Relaxed structures: TiSiO4

In TiSiO4, a fraction x of the Ti atoms was replaced by Zr. Every composition used one cell of 12 atoms with 2 of these sites, and the atoms and the lattice relaxed.

ZrTiSi2O8 (P1), relaxed in PBEsol (VASP):
12
Lattice="2.8216 -4.8907 -0.0068 -5.6438 -0.0002 -0.0093 -0.0157 -0.0223 -9.2981" pbc="T T T"
O 0.038 -3.312 -9.279
Si 0.029 -3.31 -7.664
O 0.028 -4.851 -7.134
O -1.306 -2.54 -7.132
O 1.362 -2.538 -7.129
Ti -2.795 -1.681 -6.571
O -2.802 -1.684 -4.777
Zr -2.868 -1.607 -2.82
O 0.302 -4.69 -2.216
O 1.025 -2.145 -2.169
O -1.54 -2.793 -2.049
Si -0.042 -3.229 -1.591

ZrSiO4 (C2), relaxed in PBEsol (VASP):
{"group": "C2", "cell": {"a": 5.847, "b": 10.127, "c": 9.471, "beta": 90.0}, "sites": [["O", "2a", 0, 0.6685, 0], ["O", "2b", 0, 0.3347, 0.5], ["O", "4c", 0.0006, 0.5145, 0.2261], ["O", "4c", 0.2264, 0.7421, 0.7712], ["O", "4c", 0.2284, 0.7418, 0.2282], ["Si", "4c", 0.0007, "2/3", 0.1706], ["Zr", "4c", 0.0007, 0.3333, 0.2942]]}
